Relaxed structures: CuSiO3

The amount of Nb in CuSiO3 was varied, by putting it in place of one Si atom in cells of 40 and 20 atoms. In each cell the atoms and the lattice relaxed.

Nb substituting for Si in CuSiO3 (Pmma), 12.5% Nb, spin-polarized, not the ground state, relaxed in r2SCAN+rVV10:
{"group": "Amm2", "cell": {"a": 8.272, "b": 11.539, "c": 9.53}, "sites": [["Cu", "8f", 0.252, 0.1266, 0.8714], ["Cu", "8f", 0.2545, 0.1261, 0.3751], ["Nb", "2a", 0, 0, 0.1097], ["O", "4c", 0.1603, 0, 0.4779], ["O", "4c", 0.1678, 0, 0.9881], ["O", "4c", 0.3361, 0, 0.2589], ["O", "4c", 0.338, 0, 0.7622], ["O", "4d", 0, 0.1183, 0.6705], ["O", "4d", 0, 0.1501, 0.195], ["O", "4e", 0.5, 0.1247, 0.0752], ["O", "4e", 0.5, 0.125, 0.577], ["O", "8f", 0.1611, 0.2497, 0.4863], ["O", "8f", 0.3395, 0.2485, 0.262], ["Si", "2a", 0, 0, 0.575], ["Si", "2b", 0.5, 0, 0.1642], ["Si", "2b", 0.5, 0, 0.6672], ["Si", "4d", 0, 0.2406, 0.5818], ["Si", "4e", 0.5, 0.2496, 0.1656]]}

Nb substituting for Si in CuSiO3 (Pmma), 12.5% Nb, spin-polarized, not the ground state, relaxed in rVV10:
{"group": "Amm2", "cell": {"a": 8.456, "b": 11.729, "c": 9.679}, "sites": [["Cu", "8f", 0.2523, 0.1271, 0.8715], ["Cu", "8f", 0.2545, 0.1259, 0.375], ["Nb", "2a", 0, 0, 0.1076], ["O", "4c", 0.1595, 0, 0.4767], ["O", "4c", 0.1671, 0, 0.9873], ["O", "4c", 0.3369, 0, 0.2595], ["O", "4c", 0.3389, 0, 0.7646], ["O", "4d", 0, 0.1183, 0.6664], ["O", "4d", 0, 0.1499, 0.1902], ["O", "4e", 0.5, 0.1248, 0.5815], ["O", "4e", 0.5, 0.1249, 0.079], ["O", "8f", 0.1603, 0.2495, 0.4851], ["O", "8f", 0.3401, 0.2485, 0.263], ["Si", "2a", 0, 0, 0.5723], ["Si", "2b", 0.5, 0, 0.1666], ["Si", "2b", 0.5, 0, 0.6705], ["Si", "4d", 0, 0.2404, 0.579], ["Si", "4e", 0.5, 0.2496, 0.1683]]}

Nb substituting for Si in CuSiO3 (Pmma), 25% Nb, spin-polarized, not the ground state, relaxed in r2SCAN+rVV10:
{"group": "Amm2", "cell": {"a": 7.865, "b": 5.903, "c": 9.85}, "sites": [["Cu", "8f", 0.2573, 0.249, 0.2463], ["Nb", "2a", 0, 0, 0.9775], ["O", "4c", 0.1666, 0, 0.3605], ["O", "4c", 0.179, 0, 0.8614], ["O", "4c", 0.327, 0, 0.128], ["O", "4c", 0.3322, 0, 0.6338], ["O", "4d", 0, 0.2149, 0.5645], ["O", "4e", 0.5, 0.2495, 0.4543], ["Si", "2a", 0, 0, 0.4572], ["Si", "2b", 0.5, 0, 0.0363], ["Si", "2b", 0.5, 0, 0.5389]]}

Nb substituting for Si in CuSiO3 (Pmma), 25% Nb, spin-polarized, not the ground state, relaxed in rVV10:
{"group": "Amm2", "cell": {"a": 8.087, "b": 5.998, "c": 9.989}, "sites": [["Cu", "8f", 0.2574, 0.2487, 0.2461], ["Nb", "2a", 0, 0, 0.9746], ["O", "4c", 0.1648, 0, 0.3589], ["O", "4c", 0.178, 0, 0.8608], ["O", "4c", 0.3292, 0, 0.1297], ["O", "4c", 0.3337, 0, 0.6352], ["O", "4d", 0, 0.2153, 0.56], ["O", "4e", 0.5, 0.2495, 0.4581], ["Si", "2a", 0, 0, 0.4541], ["Si", "2b", 0.5, 0, 0.0393], ["Si", "2b", 0.5, 0, 0.542]]}
